Relaxed structures: PbCO3

Films of PbCO3 with (010) faces were cut to different thicknesses. Each has the bulk's composition, and bare surfaces. The in-plane lattice was held at the bulk's, and all atoms relaxed.

The (010) surface of PbCO3 (Pnma), 5.2 Å film, relaxed in PBEsol (GPAW):
20
Lattice="8.4795 0 0 0 6.0671 0 0 0 17.8276" pbc="T T F"
O 1.561 0.657 6.643
O 2.679 3.691 6.643
Pb 7.978 1.534 7.688
Pb 4.741 4.567 7.688
C 2.092 0.567 7.771
C 2.147 3.6 7.771
O 3.38 0.481 7.971
O 0.86 3.515 7.971
O 1.332 0.633 8.868
O 2.908 3.667 8.868
O 5.572 2.401 8.959
O 7.147 5.434 8.959
O 7.62 2.553 9.857
O 5.099 5.586 9.857
Pb 3.739 1.5 10.139
C 6.332 2.467 10.057
Pb 0.501 4.533 10.139
C 6.387 5.5 10.057
O 5.801 2.376 11.185
O 6.919 5.41 11.185

The (010) surface of PbCO3 (Pnma), 7.7 Å film, relaxed in PBEsol (GPAW):
30
Lattice="8.4795 0 0 0 6.0671 0 0 0 20.4098" pbc="T T F"
O 1.567 0.619 6.57
O 2.672 3.653 6.57
C 2.184 0.553 7.654
C 2.056 3.586 7.654
O 3.471 0.45 7.798
Pb 8.026 1.485 7.761
O 0.769 3.484 7.798
Pb 4.694 4.518 7.761
O 1.488 0.665 8.803
O 2.752 3.698 8.803
O 5.759 2.509 9.082
O 6.96 5.543 9.082
Pb 3.496 1.54 10.205
O 7.69 2.307 10.205
C 6.388 2.468 10.205
Pb 0.744 4.574 10.205
O 5.029 5.34 10.205
C 6.331 5.502 10.205
O 5.759 2.509 11.328
O 6.96 5.543 11.328
O 1.488 0.665 11.607
O 2.752 3.698 11.607
O 3.471 0.45 12.612
Pb 8.026 1.485 12.649
O 0.769 3.484 12.612
Pb 4.694 4.518 12.649
C 2.184 0.553 12.756
C 2.056 3.586 12.756
O 1.567 0.619 13.839
O 2.672 3.653 13.839

The (010) surface of PbCO3 (Pnma), 10.3 Å film, relaxed in PBEsol (GPAW):
40
Lattice="8.4795 0 0 0 6.0671 0 0 0 22.9919" pbc="T T F"
O 1.555 0.656 6.598
O 2.685 3.689 6.598
C 2.155 0.598 7.692
Pb 8.012 1.554 7.721
C 2.085 3.632 7.692
Pb 4.707 4.588 7.721
O 3.44 0.509 7.849
O 0.8 3.542 7.849
O 1.443 0.709 8.831
O 2.797 3.743 8.831
O 5.672 2.524 9.035
O 7.048 5.558 9.035
O 7.685 2.431 10.025
O 5.034 5.465 10.025
C 6.389 2.514 10.108
C 6.33 5.548 10.108
Pb 3.511 1.57 10.209
Pb 0.729 4.603 10.209
O 5.825 2.51 11.27
O 6.894 5.543 11.27
O 1.585 0.524 11.722
O 2.654 3.557 11.722
Pb 7.75 1.464 12.783
Pb 4.969 4.497 12.783
C 2.149 0.519 12.884
C 2.09 3.553 12.884
O 3.445 0.602 12.967
O 0.794 3.636 12.967
O 1.432 0.509 13.957
O 2.808 3.543 13.957
O 5.683 2.324 14.161
O 7.037 5.358 14.161
O 7.68 2.525 15.142
O 5.039 5.559 15.142
Pb 3.772 1.479 15.271
C 6.395 2.435 15.3
Pb 0.468 4.513 15.271
C 6.325 5.469 15.3
O 5.795 2.378 16.394
O 6.925 5.411 16.394
